Relaxed structures: ScCo2ZnGe2

In ScCo2ZnGe2, one Zn atom in 6 was replaced by Mg, Ga or Cd. All runs used one cell of 36 atoms, in which the atoms and the lattice relaxed.

ScCo2ZnGe2 (P-3m1), relaxed in PBEsol:
{"group": "P-3m1", "cell": {"a": 3.965, "c": 6.178}, "sites": [["Co", "2d", "1/3", "2/3", 0.6452], ["Ge", "2d", "1/3", "2/3", 0.2545], ["Sc", "1a", 0, 0, 0], ["Zn", "1b", 0, 0, 0.5]]}

ScCo2ZnGe2 (P-3m1), relaxed in r2SCAN+rVV10:
{"group": "P-3m1", "cell": {"a": 3.961, "c": 6.244}, "sites": [["Co", "2d", "1/3", "2/3", 0.6431], ["Ge", "2d", "1/3", "2/3", 0.2571], ["Sc", "1a", 0, 0, 0], ["Zn", "1b", 0, 0, 0.5]]}

ScCo2ZnGe2 (P-3m1), relaxed in HSE06:
{"group": "P-3m1", "cell": {"a": 3.968, "c": 6.252}, "sites": [["Co", "2d", "1/3", "2/3", 0.6423], ["Ge", "2d", "1/3", "2/3", 0.2593], ["Sc", "1a", 0, 0, 0], ["Zn", "1b", 0, 0, 0.5]]}

Mg substituting for Zn in ScCo2ZnGe2 (P-3m1), 1 in 6, relaxed in r2SCAN:
{"group": "P-31m", "cell": {"a": 6.899, "c": 12.555}, "sites": [["Co", "6k", 0, 0.3332, 0.0713], ["Co", "6k", 0, 0.3415, 0.572], ["Ge", "6k", 0, 0.3284, 0.379], ["Ge", "6k", 0, 0.3341, 0.8792], ["Mg", "1b", 0, 0, 0.5], ["Sc", "2e", 0, 0, 0.2469], ["Sc", "4h", "1/3", "2/3", 0.2507], ["Zn", "1a", 0, 0, 0], ["Zn", "2c", "1/3", "2/3", 0], ["Zn", "2d", "1/3", "2/3", 0.5]]}

Mg substituting for Zn in ScCo2ZnGe2 (P-3m1), 1 in 6, relaxed in PBEsol:
{"group": "P-31m", "cell": {"a": 6.889, "c": 12.36}, "sites": [["Co", "6k", 0, 0.3331, 0.0725], ["Co", "6k", 0, 0.3417, 0.5734], ["Ge", "6k", 0, 0.3284, 0.3772], ["Ge", "6k", 0, 0.3342, 0.8775], ["Mg", "1b", 0, 0, 0.5], ["Sc", "2e", 0, 0, 0.2468], ["Sc", "4h", "1/3", "2/3", 0.2506], ["Zn", "1a", 0, 0, 0], ["Zn", "2c", "1/3", "2/3", 0], ["Zn", "2d", "1/3", "2/3", 0.5]]}

Mg substituting for Zn in ScCo2ZnGe2 (P-3m1), 1 in 6, relaxed in r2SCAN+rVV10:
{"group": "P-31m", "cell": {"a": 6.881, "c": 12.487}, "sites": [["Co", "6k", 0, 0.3331, 0.0715], ["Co", "6k", 0, 0.3415, 0.5722], ["Ge", "6k", 0, 0.3284, 0.3785], ["Ge", "6k", 0, 0.3341, 0.8788], ["Mg", "1b", 0, 0, 0.5], ["Sc", "2e", 0, 0, 0.2469], ["Sc", "4h", "1/3", "2/3", 0.2507], ["Zn", "1a", 0, 0, 0], ["Zn", "2c", "1/3", "2/3", 0], ["Zn", "2d", "1/3", "2/3", 0.5]]}

Mg substituting for Zn in ScCo2ZnGe2 (P-3m1), 1 in 6, relaxed in HSE06:
{"group": "P-31m", "cell": {"a": 6.891, "c": 12.501}, "sites": [["Co", "6k", 0, 0.3332, 0.0711], ["Co", "6k", 0, 0.3398, 0.5713], ["Ge", "6k", 0, 0.3293, 0.3795], ["Ge", "6k", 0, 0.3339, 0.8799], ["Mg", "1b", 0, 0, 0.5], ["Sc", "2e", 0, 0, 0.2475], ["Sc", "4h", "1/3", "2/3", 0.2505], ["Zn", "1a", 0, 0, 0], ["Zn", "2c", "1/3", "2/3", 0], ["Zn", "2d", "1/3", "2/3", 0.5]]}

Ga substituting for Zn in ScCo2ZnGe2 (P-3m1), 1 in 6, relaxed in r2SCAN:
{"group": "P-31m", "cell": {"a": 6.876, "c": 12.591}, "sites": [["Co", "6k", 0, 0.3282, 0.5696], ["Co", "6k", 0, 0.3333, 0.0712], ["Ga", "1b", 0, 0, 0.5], ["Ge", "6k", 0, 0.3334, 0.8794], ["Ge", "6k", 0, 0.3373, 0.3771], ["Sc", "2e", 0, 0, 0.2493], ["Sc", "4h", "1/3", "2/3", 0.2491], ["Zn", "1a", 0, 0, 0], ["Zn", "2c", "1/3", "2/3", 0], ["Zn", "2d", "1/3", "2/3", 0.5]]}

Ga substituting for Zn in ScCo2ZnGe2 (P-3m1), 1 in 6, relaxed in PBEsol:
{"group": "P-31m", "cell": {"a": 6.867, "c": 12.388}, "sites": [["Co", "6k", 0, 0.3284, 0.5709], ["Co", "6k", 0, 0.3333, 0.0725], ["Ga", "1b", 0, 0, 0.5], ["Ge", "6k", 0, 0.3334, 0.8776], ["Ge", "6k", 0, 0.3373, 0.3753], ["Sc", "2e", 0, 0, 0.2492], ["Sc", "4h", "1/3", "2/3", 0.2491], ["Zn", "1a", 0, 0, 0], ["Zn", "2c", "1/3", "2/3", 0], ["Zn", "2d", "1/3", "2/3", 0.5]]}

Ga substituting for Zn in ScCo2ZnGe2 (P-3m1), 1 in 6, relaxed in r2SCAN+rVV10:
{"group": "P-31m", "cell": {"a": 6.859, "c": 12.521}, "sites": [["Co", "6k", 0, 0.3283, 0.5698], ["Co", "6k", 0, 0.3333, 0.0714], ["Ga", "1b", 0, 0, 0.5], ["Ge", "6k", 0, 0.3334, 0.879], ["Ge", "6k", 0, 0.3373, 0.3767], ["Sc", "2e", 0, 0, 0.2493], ["Sc", "4h", "1/3", "2/3", 0.2491], ["Zn", "1a", 0, 0, 0], ["Zn", "2c", "1/3", "2/3", 0], ["Zn", "2d", "1/3", "2/3", 0.5]]}

Ga substituting for Zn in ScCo2ZnGe2 (P-3m1), 1 in 6, relaxed in HSE06:
{"group": "P-31m", "cell": {"a": 6.871, "c": 12.527}, "sites": [["Co", "6k", 0, 0.3266, 0.5694], ["Co", "6k", 0, 0.3333, 0.071], ["Ga", "1b", 0, 0, 0.5], ["Ge", "6k", 0, 0.3334, 0.8799], ["Ge", "6k", 0, 0.338, 0.3778], ["Sc", "2e", 0, 0, 0.2497], ["Sc", "4h", "1/3", "2/3", 0.2494], ["Zn", "1a", 0, 0, 0], ["Zn", "2c", "1/3", "2/3", 0], ["Zn", "2d", "1/3", "2/3", 0.5]]}

Cd substituting for Zn in ScCo2ZnGe2 (P-3m1), 1 in 6, relaxed in r2SCAN:
{"group": "P-31m", "cell": {"a": 6.922, "c": 12.564}, "sites": [["Cd", "1b", 0, 0, 0.5], ["Co", "6k", 0, 0.3333, 0.0712], ["Co", "6k", 0, 0.3423, 0.5741], ["Ge", "6k", 0, 0.3334, 0.8797], ["Ge", "6k", 0, 0.334, 0.3772], ["Sc", "2e", 0, 0, 0.2479], ["Sc", "4h", "1/3", "2/3", 0.2488], ["Zn", "1a", 0, 0, 0], ["Zn", "2c", "1/3", "2/3", 0], ["Zn", "2d", "1/3", "2/3", 0.5]]}

Cd substituting for Zn in ScCo2ZnGe2 (P-3m1), 1 in 6, relaxed in PBEsol:
{"group": "P-31m", "cell": {"a": 6.91, "c": 12.36}, "sites": [["Cd", "1b", 0, 0, 0.5], ["Co", "6k", 0, 0.3333, 0.0725], ["Co", "6k", 0, 0.3422, 0.5754], ["Ge", "6k", 0, 0.3334, 0.3755], ["Ge", "6k", 0, 0.3335, 0.8779], ["Sc", "2e", 0, 0, 0.2479], ["Sc", "4h", "1/3", "2/3", 0.2489], ["Zn", "1a", 0, 0, 0], ["Zn", "2c", "1/3", "2/3", 0], ["Zn", "2d", "1/3", "2/3", 0.5]]}

Cd substituting for Zn in ScCo2ZnGe2 (P-3m1), 1 in 6, relaxed in r2SCAN+rVV10:
{"group": "P-31m", "cell": {"a": 6.903, "c": 12.493}, "sites": [["Cd", "1b", 0, 0, 0.5], ["Co", "6k", 0, 0.3333, 0.0715], ["Co", "6k", 0, 0.3422, 0.5743], ["Ge", "6k", 0, 0.3334, 0.8792], ["Ge", "6k", 0, 0.3339, 0.3768], ["Sc", "2e", 0, 0, 0.2479], ["Sc", "4h", "1/3", "2/3", 0.2488], ["Zn", "1a", 0, 0, 0], ["Zn", "2c", "1/3", "2/3", 0], ["Zn", "2d", "1/3", "2/3", 0.5]]}

Cd substituting for Zn in ScCo2ZnGe2 (P-3m1), 1 in 6, relaxed in HSE06:
{"group": "P-31m", "cell": {"a": 6.914, "c": 12.513}, "sites": [["Cd", "1b", 0, 0, 0.5], ["Co", "6k", 0, 0.3332, 0.0711], ["Co", "6k", 0, 0.3421, 0.5737], ["Ge", "6k", 0, 0.3333, 0.8804], ["Ge", "6k", 0, 0.3342, 0.3779], ["Sc", "2e", 0, 0, 0.2483], ["Sc", "4h", "1/3", "2/3", 0.2487], ["Zn", "1a", 0, 0, 0], ["Zn", "2c", "1/3", "2/3", 0], ["Zn", "2d", "1/3", "2/3", 0.5]]}
